Computed properties of Sc4In2AlN7 (R3m)

The starting structure is that of ScN (Fm-3m), with 2/7 of the Sc replaced by In and 1/7 of the Sc replaced by Al in one ordered arrangement.

Method
Structure relaxed by PBE in the program VASP. Relaxed separately: the machine-learned potential PET-OMat-S.

Computing times, on virtual CPUs of a shared server
Method | k-points | One run
PBE (VASP) | 8×8×8 | 3.4 min on 4 CPUs
PET-OMat-S | n/a | under 1 s on 1 CPU
One run is the wall time to compute the 14-atom cell from scratch, at fixed geometry with those k-points, plus any analysis of its bands, orbitals and charges, which differs between methods.

Structure
data_Sc4In2AlN7
_symmetry_space_group_name_H-M 'R3m'
_symmetry_Int_Tables_number 160
_cell_length_a 3.203
_cell_length_b 3.203
_cell_length_c 54.523
_cell_angle_alpha 90
_cell_angle_beta 90
_cell_angle_gamma 120
loop_
_atom_site_label
_atom_site_fract_x
_atom_site_fract_y
_atom_site_fract_z
N1 0 0 0.6436
N2 0 0 0.9298
N3 0 0 0.2118
N4 0 0 0.4981
N5 0 0 0.7837
N6 0 0 0.0761
N7 0 0 0.3573
Al1 0 0 0.4296
Sc1 0 0 0.0008
Sc2 0 0 0.2861
Sc3 0 0 0.8553
Sc4 0 0 0.1407
In1 0 0 0.5707
In2 0 0 0.7162

Properties
Property | Method and value
Band gap (eV) | PBE gives 0.99
Formation energy (eV/atom) | PBE gives −1.111, PET-OMat-S gives −1.167
Volume per atom (Å³) | PBE gives 11.53, PET-OMat-S gives 11.52
Bulk modulus (GPa) | PET-OMat-S gives 189
Harmonic-mean electron mass (m_e) | PBE gives 0.485
Harmonic-mean hole mass (m_e) | PBE gives 0.54

In PBE the gap is indirect; the valence edge is mainly N p; the conduction edge is mainly Sc d.

Stability
At 0 K, PET-OMat-S finds no imaginary vibration in a supercell of 56 atoms.